Hexagonal ZnNi5 from first principles

ZnNi5 was built from MgNi5 (Cmmm) by replacing Mg by Zn, then relaxing it anew from a structure of space group P6/mmm.

The geometry is from r2SCAN (our DFT code, 500 eV cutoff) under symmetry constraints. Single-point runs followed with the hybrid HSE06 (our DFT code). Values from PBEsol (our DFT code) follow a separate relaxation.

Computing times, on virtual CPUs of a shared AMD EPYC server
Method | k-points | One run
r2SCAN (our DFT code) | 10×10×10 | 74 s on 1 CPU
r2SCAN (VASP) | 10×10×10 | not given
PBEsol (our DFT code) | 10×10×10 | 38 s on 1 CPU
MS-B86bl (VASP) | 10×10×10 | not given
r2SCAN (our DFT code, second run) | 10×10×10 | 44 s on 1 CPU
HSE06 (our DFT code) | 8×8×8 | 51 s on 8 CPUs
PBEsol+DMFT (w2dynamics) | 10×10×10 | not given
One run is the wall time to compute the 6-atom cell from scratch, at fixed geometry with those k-points, plus any analysis of its bands, orbitals and charges, which differs between methods. DMFT's k-points and times are for primitive cells, which can have fewer atoms, and one run covers its bands and all the iterations of its loop.

A machine-learned potential finds that this structure, once disturbed, distorts and gains at least 209 meV per atom. r2SCAN tends to overstate a metal's moments. HSE06 tends to make a metal's bands too wide and its moments too large, so a GGA is often nearer to measurement. The density of states is a broadened average over interpolated bands, and can be 20% or more from the value at the Fermi level itself. The spins were started parallel, and another order may lie lower.

data_ZnNi5
_symmetry_space_group_name_H-M 'P6/mmm'
_symmetry_Int_Tables_number 191
_cell_length_a 4.568
_cell_length_b 4.568
_cell_length_c 4.001
_cell_angle_alpha 90
_cell_angle_beta 90
_cell_angle_gamma 120
loop_
_atom_site_label
_atom_site_fract_x
_atom_site_fract_y
_atom_site_fract_z
Zn1 0 0 0
Ni1 0.3333 0.6667 0
Ni2 0 0.5 0.5

At 0 K, the machine-learned potential PET-OMat-S finds it unstable, with imaginary vibration at the zone centre (down to 115i cm⁻¹). In r2SCAN another structure, of space group Cmmm, lies 248 meV/atom lower.

Property | Method and value
Formation energy (eV/atom) | r2SCAN gives 0.181, PBEsol gives 0.172
Spin moment per atom (μB) | r2SCAN gives 0.48, HSE06 gives 0.52, PBEsol gives 0.21
Volume per atom (Å³) | r2SCAN gives 12.05, PBEsol gives 11.84
Density of states at E_F (states/eV per atom) | r2SCAN gives 0.97, HSE06 gives 0.46, PBEsol gives 1.36

It has no band gap in r2SCAN, and the states at the Fermi level are mainly Ni d. It has none in HSE06 either. LDA in the program VASP disagrees on the spin moment per atom, giving 0.02 μB. Dynamical mean-field theory (PBEsol+DMFT in w2dynamics; U = 8.5 eV and J = 0.93 eV on Ni d) describes the paramagnet at 600 K. Such results depend on U and J. The paramagnet is a Fermi liquid. It has a mass enhancement of 2.5 and no large unscreened d moment.